Trigonal Ta2NbRh9 from first principles

This crystal was modelled from TaRh3 (Pm-3m) by replacing 33.3% of the Ta by Zr in an ordered pattern, then replacing Zr by Nb.

Method
The geometry is from r2SCAN (500 eV cutoff) under symmetry constraints. Values from the hybrid HSE06, PBEsol and the machine-learned potential PET-OMat-S follow a separate relaxation.

Computing times, on virtual CPUs of a shared AMD EPYC server
Method | k-points | One run
r2SCAN | 7×7×5 | 66 s on 1 CPU
PBEsol | 7×7×5 | 47 s on 1 CPU
r2SCAN+rVV10 | 7×7×5 | 36 s on 1 CPU
HSE06 | 7×7×5 | 50 s on 8 CPUs
PET-OMat-S | n/a | 1.1 s on 1 CPU
One run is the wall time to compute the 12-atom cell from scratch, at fixed geometry with those k-points, plus any analysis of its bands, orbitals and charges, which differs between methods.

HSE06 tends to make a metal's bands too wide and its moments too large, so a GGA is often nearer to measurement. The density of states is a broadened average over interpolated bands, and can be 20% or more from the value at the Fermi level itself.

Structure
The crystal is trigonal (P-3m1). Its primitive cell in POSCAR format:
Ta2NbRh9
1.0
2.7318 0 4.7317
5.4636 0 0
0 6.6974 0
Rh Nb Ta
9 1 2
Direct
0 0.5 0
0.3335 0.8332 0.3336
0.6665 0.1668 0.6664
0.5 0 0
0.8332 0.3335 0.3336
0.1668 0.6665 0.6664
0.1668 0.1668 0.6664
0.5 0.5 0
0.8332 0.8332 0.3336
0 0 0
0.3333 0.3333 0.3326
0.6667 0.6667 0.6674

Properties
Property | r2SCAN | HSE06 | PBEsol | PET-OMat-S
Formation energy (eV/atom) | −0.624 | −0.777 | −0.599 | −0.573
Volume per atom (Å³) | 14.43 | 14.23 | 14.22 | 14.77
Bulk modulus (GPa) | n/a | 295 | 290 | 249
Density of states within 0.4 eV of E_F (states/eV per atom) | 0.55 | 0.37 | 0.59 | n/a
Shear modulus (GPa) | n/a | 175 | 171 | 145
Debye temperature from elasticity (K) | n/a | 492 | 487 | 451
Highest phonon at Γ (cm⁻¹) | 258 | 269 | 260 | 241

It has no band gap in r2SCAN, and the states at the Fermi level are mainly Rh d. It has none in HSE06 either.

Stability
At 0 K, r2SCAN finds no imaginary vibration at the zone centre.